Relaxed structures: ScIn2AlO6

In ScIn2AlO6, every In atom was replaced by Ga, Y or Bi. Each began in the structure of ScIn2AlO6, and the atoms and the lattice relaxed within its symmetry.

ScY2AlO6 (R3), relaxed in PBE (VASP):
{"group": "R3", "cell": {"a": 5.427, "c": 14.53}, "sites": [["Al", "3a", 0, 0, 0.8469], ["O", "9b", 0.009, 0.2888, 0.7578], ["O", "9b", 0.0523, 0.7175, 0.9128], ["Sc", "3a", 0, 0, 0.1475], ["Y", "3a", 0, 0, 0.3619], ["Y", "3a", 0, 0, 0.6318]]}

ScY2AlO6 (R3), held on the lattice of ScIn2AlO6, relaxed in PBE (VASP):
{"group": "R3", "cell": {"a": 5.331, "c": 14.252}, "sites": [["Al", "3a", 0, 0, 0.8469], ["O", "9b", 0.0098, 0.288, 0.7578], ["O", "9b", 0.0551, 0.7217, 0.9137], ["Sc", "3a", 0, 0, 0.1468], ["Y", "3a", 0, 0, 0.3621], ["Y", "3a", 0, 0, 0.6298]]}
